Relaxed structures: InGa2AlAs4

Biaxial strain was applied to InGa2AlAs4 in the (100) plane. Positive strain is tensile. Indices refer to the conventional cell of the ordered crystal (Pmm2). On the tetragonal axes of the simpler crystal in which Al and Ga aren't told apart, (100) is of the type {100}. The atoms and the rest of the lattice relaxed, so that the only stress is the imposed one.

InGa2AlAs4 (Pmm2), relaxed in HSE06 (our DFT code):
{"group": "Pmm2", "cell": {"a": 4.085, "b": 4.089, "c": 11.609}, "sites": [["Al", "1a", 0, 0, 0.4914], ["As", "1b", 0, 0.5, 0.1295], ["As", "1b", 0, 0.5, 0.6098], ["As", "1c", 0.5, 0, 0.3712], ["As", "1c", 0.5, 0, 0.8892], ["Ga", "1a", 0, 0, 0.0089], ["Ga", "1d", 0.5, 0.5, 0.2502], ["In", "1d", 0.5, 0.5, 0.7498]]}

InGa2AlAs4 (Pmm2), relaxed in SOGGA (VASP):
{"group": "Pmm2", "cell": {"a": 4.062, "b": 4.067, "c": 11.524}, "sites": [["Al", "1a", 0, 0, 0.4911], ["As", "1b", 0, 0.5, 0.1293], ["As", "1b", 0, 0.5, 0.61], ["As", "1c", 0.5, 0, 0.3702], ["As", "1c", 0.5, 0, 0.8901], ["Ga", "1a", 0, 0, 0.0093], ["Ga", "1d", 0.5, 0.5, 0.2497], ["In", "1d", 0.5, 0.5, 0.7504]]}

InGa2AlAs4 (Pmm2), relaxed in r2SCAN+D3(BJ)-ATM (our DFT code):
{"group": "Pmm2", "cell": {"a": 4.064, "b": 4.068, "c": 11.545}, "sites": [["Al", "1a", 0, 0, 0.4909], ["As", "1b", 0, 0.5, 0.1296], ["As", "1b", 0, 0.5, 0.6092], ["As", "1c", 0.5, 0, 0.3707], ["As", "1c", 0.5, 0, 0.8901], ["Ga", "1a", 0, 0, 0.0094], ["Ga", "1d", 0.5, 0.5, 0.25], ["In", "1d", 0.5, 0.5, 0.75]]}

InGa2AlAs4 (Pmm2), relaxed in LDA (CP2K):
{"group": "Pmm2", "cell": {"a": 4.046, "b": 4.051, "c": 11.475}, "sites": [["Al", "1a", 0, 0, 0.4912], ["As", "1b", 0, 0.5, 0.1294], ["As", "1b", 0, 0.5, 0.6095], ["As", "1c", 0.5, 0, 0.371], ["As", "1c", 0.5, 0, 0.8897], ["Ga", "1a", 0, 0, 0.0091], ["Ga", "1d", 0.5, 0.5, 0.25], ["In", "1d", 0.5, 0.5, 0.75]]}

InGa2AlAs4 (Pmm2), +0.8% biaxial strain in the (100) plane, relaxed in HSE06 (our DFT code):
{"group": "Pmm2", "cell": {"a": 4.067, "b": 4.122, "c": 11.702}, "sites": [["Al", "1a", 0, 0, 0.4918], ["As", "1b", 0, 0.5, 0.1291], ["As", "1b", 0, 0.5, 0.6095], ["As", "1c", 0.5, 0, 0.3708], ["As", "1c", 0.5, 0, 0.8887], ["Ga", "1a", 0, 0, 0.0092], ["Ga", "1d", 0.5, 0.5, 0.2506], ["In", "1d", 0.5, 0.5, 0.7503]]}

InGa2AlAs4 (Pmm2), +0.8% biaxial strain in the (100) plane, relaxed in PBEsol (our DFT code):
{"group": "Pmm2", "cell": {"a": 4.054, "b": 4.111, "c": 11.648}, "sites": [["Al", "1a", 0, 0, 0.4917], ["As", "1b", 0, 0.5, 0.129], ["As", "1b", 0, 0.5, 0.6095], ["As", "1c", 0.5, 0, 0.3701], ["As", "1c", 0.5, 0, 0.8892], ["Ga", "1a", 0, 0, 0.0095], ["Ga", "1d", 0.5, 0.5, 0.2503], ["In", "1d", 0.5, 0.5, 0.7507]]}

InGa2AlAs4 (Pmm2), +0.8% biaxial strain in the (100) plane, relaxed in r2SCAN (our DFT code):
{"group": "Pmm2", "cell": {"a": 4.061, "b": 4.116, "c": 11.681}, "sites": [["Al", "1a", 0, 0, 0.4915], ["As", "1b", 0, 0.5, 0.1292], ["As", "1b", 0, 0.5, 0.609], ["As", "1c", 0.5, 0, 0.3704], ["As", "1c", 0.5, 0, 0.8894], ["Ga", "1a", 0, 0, 0.0096], ["Ga", "1d", 0.5, 0.5, 0.2504], ["In", "1d", 0.5, 0.5, 0.7505]]}

InGa2AlAs4 (Pmm2), +0.8% biaxial strain in the (100) plane, relaxed in SOGGA (VASP):
{"group": "Pmm2", "cell": {"a": 4.042, "b": 4.1, "c": 11.617}, "sites": [["Al", "1a", 0, 0, 0.4916], ["As", "1b", 0, 0.5, 0.1289], ["As", "1b", 0, 0.5, 0.6096], ["As", "1c", 0.5, 0, 0.3697], ["As", "1c", 0.5, 0, 0.8895], ["Ga", "1a", 0, 0, 0.0096], ["Ga", "1d", 0.5, 0.5, 0.2501], ["In", "1d", 0.5, 0.5, 0.7509]]}

InGa2AlAs4 (Pmm2), +0.8% biaxial strain in the (100) plane, relaxed in r2SCAN+D3(BJ)-ATM (our DFT code):
{"group": "Pmm2", "cell": {"a": 4.045, "b": 4.101, "c": 11.638}, "sites": [["Al", "1a", 0, 0, 0.4914], ["As", "1b", 0, 0.5, 0.1292], ["As", "1b", 0, 0.5, 0.6089], ["As", "1c", 0.5, 0, 0.3703], ["As", "1c", 0.5, 0, 0.8895], ["Ga", "1a", 0, 0, 0.0097], ["Ga", "1d", 0.5, 0.5, 0.2504], ["In", "1d", 0.5, 0.5, 0.7506]]}

InGa2AlAs4 (Pmm2), +1.6% biaxial strain in the (100) plane, relaxed in HSE06 (our DFT code):
{"group": "Pmm2", "cell": {"a": 4.051, "b": 4.154, "c": 11.795}, "sites": [["Al", "1a", 0, 0, 0.4923], ["As", "1b", 0, 0.5, 0.1287], ["As", "1b", 0, 0.5, 0.6092], ["As", "1c", 0.5, 0, 0.3705], ["As", "1c", 0.5, 0, 0.8882], ["Ga", "1a", 0, 0, 0.0095], ["Ga", "1d", 0.5, 0.5, 0.2509], ["In", "1d", 0.5, 0.5, 0.7508]]}

InGa2AlAs4 (Pmm2), +1.6% biaxial strain in the (100) plane, relaxed in PBEsol (our DFT code):
{"group": "Pmm2", "cell": {"a": 4.036, "b": 4.143, "c": 11.74}, "sites": [["Al", "1a", 0, 0, 0.4921], ["As", "1b", 0, 0.5, 0.1286], ["As", "1b", 0, 0.5, 0.6092], ["As", "1c", 0.5, 0, 0.3698], ["As", "1c", 0.5, 0, 0.8887], ["Ga", "1a", 0, 0, 0.0098], ["Ga", "1d", 0.5, 0.5, 0.2507], ["In", "1d", 0.5, 0.5, 0.7512]]}

InGa2AlAs4 (Pmm2), +1.6% biaxial strain in the (100) plane, relaxed in r2SCAN (our DFT code):
{"group": "Pmm2", "cell": {"a": 4.045, "b": 4.149, "c": 11.773}, "sites": [["Al", "1a", 0, 0, 0.4919], ["As", "1b", 0, 0.5, 0.1288], ["As", "1b", 0, 0.5, 0.6087], ["As", "1c", 0.5, 0, 0.3701], ["As", "1c", 0.5, 0, 0.8889], ["Ga", "1a", 0, 0, 0.0099], ["Ga", "1d", 0.5, 0.5, 0.2507], ["In", "1d", 0.5, 0.5, 0.751]]}

InGa2AlAs4 (Pmm2), +1.6% biaxial strain in the (100) plane, relaxed in SOGGA (VASP):
{"group": "Pmm2", "cell": {"a": 4.023, "b": 4.132, "c": 11.709}, "sites": [["Al", "1a", 0, 0, 0.4921], ["As", "1b", 0, 0.5, 0.1285], ["As", "1b", 0, 0.5, 0.6093], ["As", "1c", 0.5, 0, 0.3693], ["As", "1c", 0.5, 0, 0.8889], ["Ga", "1a", 0, 0, 0.0099], ["Ga", "1d", 0.5, 0.5, 0.2505], ["In", "1d", 0.5, 0.5, 0.7515]]}

InGa2AlAs4 (Pmm2), +1.6% biaxial strain in the (100) plane, relaxed in r2SCAN+D3(BJ)-ATM (our DFT code):
{"group": "Pmm2", "cell": {"a": 4.028, "b": 4.133, "c": 11.73}, "sites": [["Al", "1a", 0, 0, 0.4918], ["As", "1b", 0, 0.5, 0.1288], ["As", "1b", 0, 0.5, 0.6086], ["As", "1c", 0.5, 0, 0.3699], ["As", "1c", 0.5, 0, 0.889], ["Ga", "1a", 0, 0, 0.01], ["Ga", "1d", 0.5, 0.5, 0.2507], ["In", "1d", 0.5, 0.5, 0.751]]}

InGa2AlAs4 (Pmm2), +2.4% biaxial strain in the (100) plane, relaxed in HSE06 (our DFT code):
{"group": "Pmm2", "cell": {"a": 4.035, "b": 4.187, "c": 11.888}, "sites": [["Al", "1a", 0, 0, 0.4926], ["As", "1b", 0, 0.5, 0.1284], ["As", "1b", 0, 0.5, 0.6089], ["As", "1c", 0.5, 0, 0.3702], ["As", "1c", 0.5, 0, 0.8877], ["Ga", "1a", 0, 0, 0.0097], ["Ga", "1d", 0.5, 0.5, 0.2512], ["In", "1d", 0.5, 0.5, 0.7512]]}

InGa2AlAs4 (Pmm2), +2.4% biaxial strain in the (100) plane, relaxed in PBEsol (our DFT code):
{"group": "Pmm2", "cell": {"a": 4.02, "b": 4.176, "c": 11.832}, "sites": [["Al", "1a", 0, 0, 0.4925], ["As", "1b", 0, 0.5, 0.1283], ["As", "1b", 0, 0.5, 0.6089], ["As", "1c", 0.5, 0, 0.3695], ["As", "1c", 0.5, 0, 0.8882], ["Ga", "1a", 0, 0, 0.0101], ["Ga", "1d", 0.5, 0.5, 0.251], ["In", "1d", 0.5, 0.5, 0.7516]]}

InGa2AlAs4 (Pmm2), +2.4% biaxial strain in the (100) plane, relaxed in r2SCAN (our DFT code):
{"group": "Pmm2", "cell": {"a": 4.029, "b": 4.181, "c": 11.866}, "sites": [["Al", "1a", 0, 0, 0.4922], ["As", "1b", 0, 0.5, 0.1285], ["As", "1b", 0, 0.5, 0.6085], ["As", "1c", 0.5, 0, 0.3698], ["As", "1c", 0.5, 0, 0.8885], ["Ga", "1a", 0, 0, 0.0101], ["Ga", "1d", 0.5, 0.5, 0.251], ["In", "1d", 0.5, 0.5, 0.7514]]}

InGa2AlAs4 (Pmm2), +2.4% biaxial strain in the (100) plane, relaxed in SOGGA (VASP):
{"group": "Pmm2", "cell": {"a": 4.006, "b": 4.165, "c": 11.801}, "sites": [["Al", "1a", 0, 0, 0.4925], ["As", "1b", 0, 0.5, 0.1281], ["As", "1b", 0, 0.5, 0.609], ["As", "1c", 0.5, 0, 0.369], ["As", "1c", 0.5, 0, 0.8884], ["Ga", "1a", 0, 0, 0.0102], ["Ga", "1d", 0.5, 0.5, 0.2509], ["In", "1d", 0.5, 0.5, 0.7519]]}

InGa2AlAs4 (Pmm2), +2.4% biaxial strain in the (100) plane, relaxed in r2SCAN+D3(BJ)-ATM (our DFT code):
{"group": "Pmm2", "cell": {"a": 4.013, "b": 4.166, "c": 11.822}, "sites": [["Al", "1a", 0, 0, 0.4922], ["As", "1b", 0, 0.5, 0.1285], ["As", "1b", 0, 0.5, 0.6083], ["As", "1c", 0.5, 0, 0.3697], ["As", "1c", 0.5, 0, 0.8886], ["Ga", "1a", 0, 0, 0.0102], ["Ga", "1d", 0.5, 0.5, 0.251], ["In", "1d", 0.5, 0.5, 0.7515]]}

InGa2AlAs4 (Pmm2), +2.4% biaxial strain in the (100) plane, relaxed in LDA (CP2K):
{"group": "Pmm2", "cell": {"a": 3.993, "b": 4.148, "c": 11.751}, "sites": [["Al", "1a", 0, 0, 0.4925], ["As", "1b", 0, 0.5, 0.1283], ["As", "1b", 0, 0.5, 0.6086], ["As", "1c", 0.5, 0, 0.3698], ["As", "1c", 0.5, 0, 0.8881], ["Ga", "1a", 0, 0, 0.01], ["Ga", "1d", 0.5, 0.5, 0.2511], ["In", "1d", 0.5, 0.5, 0.7515]]}

InGa2AlAs4 (Pmm2), +2.4% biaxial strain in the (100) plane, other dimensions held, relaxed in HSE06 (our DFT code):
{"group": "Pmm2", "cell": {"a": 4.085, "b": 4.187, "c": 11.888}, "sites": [["Al", "1a", 0, 0, 0.4923], ["As", "1b", 0, 0.5, 0.1288], ["As", "1b", 0, 0.5, 0.6094], ["As", "1c", 0.5, 0, 0.3707], ["As", "1c", 0.5, 0, 0.888], ["Ga", "1a", 0, 0, 0.0093], ["Ga", "1d", 0.5, 0.5, 0.2509], ["In", "1d", 0.5, 0.5, 0.7506]]}

InGa2AlAs4 (Pmm2), +2.4% biaxial strain in the (100) plane, other dimensions held, relaxed in PBEsol (our DFT code):
{"group": "Pmm2", "cell": {"a": 4.074, "b": 4.176, "c": 11.832}, "sites": [["Al", "1a", 0, 0, 0.4921], ["As", "1b", 0, 0.5, 0.1287], ["As", "1b", 0, 0.5, 0.6094], ["As", "1c", 0.5, 0, 0.37], ["As", "1c", 0.5, 0, 0.8886], ["Ga", "1a", 0, 0, 0.0096], ["Ga", "1d", 0.5, 0.5, 0.2506], ["In", "1d", 0.5, 0.5, 0.751]]}

InGa2AlAs4 (Pmm2), +2.4% biaxial strain in the (100) plane, other dimensions held, relaxed in r2SCAN (our DFT code):
{"group": "Pmm2", "cell": {"a": 4.079, "b": 4.181, "c": 11.866}, "sites": [["Al", "1a", 0, 0, 0.4919], ["As", "1b", 0, 0.5, 0.1289], ["As", "1b", 0, 0.5, 0.6089], ["As", "1c", 0.5, 0, 0.3703], ["As", "1c", 0.5, 0, 0.8888], ["Ga", "1a", 0, 0, 0.0097], ["Ga", "1d", 0.5, 0.5, 0.2507], ["In", "1d", 0.5, 0.5, 0.7509]]}

InGa2AlAs4 (Pmm2), +2.4% biaxial strain in the (100) plane, other dimensions held, relaxed in SOGGA (VASP):
{"group": "Pmm2", "cell": {"a": 4.062, "b": 4.165, "c": 11.801}, "sites": [["Al", "1a", 0, 0, 0.4921], ["As", "1b", 0, 0.5, 0.1286], ["As", "1b", 0, 0.5, 0.6096], ["As", "1c", 0.5, 0, 0.3696], ["As", "1c", 0.5, 0, 0.8888], ["Ga", "1a", 0, 0, 0.0097], ["Ga", "1d", 0.5, 0.5, 0.2505], ["In", "1d", 0.5, 0.5, 0.7513]]}

InGa2AlAs4 (Pmm2), +2.4% biaxial strain in the (100) plane, other dimensions held, relaxed in r2SCAN+D3(BJ)-ATM (our DFT code):
{"group": "Pmm2", "cell": {"a": 4.064, "b": 4.166, "c": 11.822}, "sites": [["Al", "1a", 0, 0, 0.4918], ["As", "1b", 0, 0.5, 0.1289], ["As", "1b", 0, 0.5, 0.6088], ["As", "1c", 0.5, 0, 0.3702], ["As", "1c", 0.5, 0, 0.8889], ["Ga", "1a", 0, 0, 0.0098], ["Ga", "1d", 0.5, 0.5, 0.2507], ["In", "1d", 0.5, 0.5, 0.7509]]}
